Relaxed structures: RbNaMg2Bi2

One point defect at a time was put into RbNaMg2Bi2: Na vacancy; Mg vacancy. The perfect cell has 24 atoms. Its lattice was held, and the atoms relaxed.

RbNaMg2Bi2 (P4mm), relaxed in r2SCAN+D3(BJ)-ATM:
{"group": "P4mm", "cell": {"a": 4.791, "c": 8.581}, "sites": [["Bi", "1a", 0, 0, 0.5767], ["Bi", "1b", 0.5, 0.5, 0.1666], ["Mg", "2c", 0, 0.5, 0.3664], ["Na", "1b", 0.5, 0.5, 0.671], ["Rb", "1a", 0, 0, 0.9996]]}

A neutral Na vacancy in RbNaMg2Bi2 (P4mm), 24-atom cell, spin-polarized, relaxed in r2SCAN:
{"group": "I4mm", "cell": {"a": 9.632, "c": 17.514}, "sites": [["Bi", "2a", 0, 0, 0.1668], ["Bi", "2a", 0, 0, 0.6642], ["Bi", "4b", 0, 0.5, 0.162], ["Bi", "8c", 0.2466, 0.2466, 0.9629], ["Mg", "8d", 0, 0.246, 0.0668], ["Mg", "8d", 0, 0.2465, 0.5622], ["Na", "2a", 0, 0, 0.9194], ["Na", "4b", 0, 0.5, 0.4205], ["Rb", "8c", 0.2469, 0.2469, 0.2522]]}

A neutral Na vacancy in RbNaMg2Bi2 (P4mm), 24-atom cell, spin-polarized, relaxed in PBEsol:
{"group": "I4mm", "cell": {"a": 9.585, "c": 17.18}, "sites": [["Bi", "2a", 0, 0, 0.1706], ["Bi", "2a", 0, 0, 0.6682], ["Bi", "4b", 0, 0.5, 0.1659], ["Bi", "8c", 0.247, 0.247, 0.9618], ["Mg", "8d", 0, 0.2456, 0.0673], ["Mg", "8d", 0, 0.247, 0.5633], ["Na", "2a", 0, 0, 0.9151], ["Na", "4b", 0, 0.5, 0.416], ["Rb", "8c", 0.2471, 0.2471, 0.2511]]}

A neutral Na vacancy in RbNaMg2Bi2 (P4mm), 24-atom cell, spin-polarized, relaxed in r2SCAN+D3(BJ)-ATM:
{"group": "I4mm", "cell": {"a": 9.582, "c": 17.162}, "sites": [["Bi", "2a", 0, 0, 0.1691], ["Bi", "2a", 0, 0, 0.6675], ["Bi", "4b", 0, 0.5, 0.1653], ["Bi", "8c", 0.2471, 0.2471, 0.9624], ["Mg", "8d", 0, 0.2462, 0.0671], ["Mg", "8d", 0, 0.2468, 0.5632], ["Na", "2a", 0, 0, 0.9146], ["Na", "4b", 0, 0.5, 0.415], ["Rb", "8c", 0.2466, 0.2466, 0.2523]]}

A neutral Mg vacancy in RbNaMg2Bi2 (P4mm), 24-atom cell, spin-polarized, relaxed in r2SCAN:
{"group": "Imm2", "cell": {"a": 9.632, "b": 9.632, "c": 17.514}, "sites": [["Bi", "4c", 0.2411, 0.5, 0.4021], ["Bi", "4c", 0.2472, 0.5, 0.917], ["Bi", "4d", 0, 0.233, 0.2119], ["Bi", "4d", 0, 0.2535, 0.7104], ["Mg", "2a", 0, 0, 0.3223], ["Mg", "2a", 0, 0, 0.8113], ["Mg", "2b", 0, 0.5, 0.8165], ["Mg", "8e", 0.2499, 0.243, 0.3145], ["Na", "4c", 0.2251, 0.5, 0.1862], ["Na", "4c", 0.2455, 0.5, 0.6656], ["Rb", "4d", 0, 0.2431, 0.999], ["Rb", "4d", 0, 0.2522, 0.4982]]}

A neutral Mg vacancy in RbNaMg2Bi2 (P4mm), 24-atom cell, spin-polarized, relaxed in PBEsol:
{"group": "Imm2", "cell": {"a": 9.585, "b": 9.585, "c": 17.18}, "sites": [["Bi", "4c", 0.2426, 0.5, 0.4054], ["Bi", "4c", 0.2464, 0.5, 0.921], ["Bi", "4d", 0, 0.2401, 0.2143], ["Bi", "4d", 0, 0.2537, 0.7084], ["Mg", "2a", 0, 0, 0.3233], ["Mg", "2a", 0, 0, 0.8113], ["Mg", "2b", 0, 0.5, 0.8164], ["Mg", "8e", 0.248, 0.2571, 0.8156], ["Na", "4c", 0.2308, 0.5, 0.1805], ["Na", "4c", 0.2485, 0.5, 0.6621], ["Rb", "4d", 0, 0.2441, 0], ["Rb", "4d", 0, 0.2529, 0.4962]]}

A neutral Mg vacancy in RbNaMg2Bi2 (P4mm), 24-atom cell, spin-polarized, relaxed in r2SCAN+D3(BJ)-ATM:
{"group": "Imm2", "cell": {"a": 9.582, "b": 9.582, "c": 17.162}, "sites": [["Bi", "4c", 0.2431, 0.5, 0.4065], ["Bi", "4c", 0.2474, 0.5, 0.9196], ["Bi", "4d", 0, 0.2381, 0.2128], ["Bi", "4d", 0, 0.2533, 0.7097], ["Mg", "2a", 0, 0, 0.3222], ["Mg", "2a", 0, 0, 0.8123], ["Mg", "2b", 0, 0.5, 0.817], ["Mg", "8e", 0.2499, 0.2556, 0.8155], ["Na", "4c", 0.23, 0.5, 0.1799], ["Na", "4c", 0.2477, 0.5, 0.6615], ["Rb", "4d", 0, 0.2446, 0.0002], ["Rb", "4d", 0, 0.2525, 0.4979]]}
